Computed properties of SnGe3SSe3 (I4mm)

The starting structure is that of GeSe (Fm-3m), with 1/4 of the Se replaced by S and 1/4 of the Ge replaced by Sn in one ordered arrangement.

How was it computed?
r2SCAN: meta-GGA DFT (VASP), gave the structure
HSE06: hybrid DFT (VASP), at the r2SCAN geometry
PBEsol: plane-wave DFT (GPAW), relaxed for itself

Computing times, on virtual CPUs of a shared Intel Xeon server
Method | k-points | One run
r2SCAN (VASP) | 9×9×9 | not given
PBEsol (GPAW) | 9×9×9 | 2.8 min on 4 CPUs
SCAN (GPAW) | 9×9×9 | 7.2 min on 8 CPUs
TM (VASP) | 9×9×9 | not given
HSE06 (VASP) | 8×8×8 | not given
One run is the wall time to compute the 8-atom cell from scratch, at fixed geometry with those k-points, plus any analysis of its bands, orbitals and charges, which differs between methods. HSE06 (VASP) takes its exact exchange from every second k-point along each axis.

A machine-learned potential finds that this structure, once disturbed, distorts and gains at least 28 meV per atom. The formation energy's elemental references include the S8 molecule. Optical values are for the mean permittivity over polarisations, from direct transitions, broadened by 0.1 eV or more, and lack excitons, local fields and phonons. They have a k-mesh of their own (14×14×14), which can leave them a few per cent off. For HSE06 they come from the transitions of r2SCAN, all moved by the difference between the direct gaps, which can jump by a few tenths of an eV where that gap changes its k-point or its bands. The onset of absorption is not the band gap. In tests on known crystals, it was typically 23% too low in PBEsol and 8% too low in r2SCAN, but 9% too high with the hybrid HSE06.

Where are the atoms?
The crystal is tetragonal (I4mm). Its primitive cell in POSCAR format:
SnGe3SSe3
1.0
-2.8544 2.8544 5.779
2.8544 -2.8544 5.779
2.8544 2.8544 -5.779
S Ge Se Sn
1 3 3 1
Direct
0.7476 0.7476 0
0.0084 0.0084 0
0.263 0.763 0.5
0.763 0.263 0.5
0.2332 0.2332 0
0.9825 0.4825 0.5
0.4825 0.9825 0.5
0.5198 0.5198 0

What does the calculation predict?
Property | r2SCAN | HSE06 | PBEsol
Band gap (eV) | 0.45 | 0.54 | n/a
Formation energy (eV/atom) | −0.187 | n/a | −0.275
Volume per atom (Å³) | 23.54 | n/a | 22.34
Onset of strong absorption (10 per μm), in eV | 0.95 | 1.01 | n/a
Reflectance at 589 nm (%) | 60.3 | 59.2 | n/a

In r2SCAN the gap is indirect; the valence edge is mainly Ge p, Se p and Sn s. BLYP in the program VASP disagrees on the volume per atom, giving 26.78 Å³.

What is known of its stability?
At 0 K, the machine-learned potential MACE-MPA-0 finds it unstable, with imaginary vibration at the zone centre (down to 121i cm⁻¹).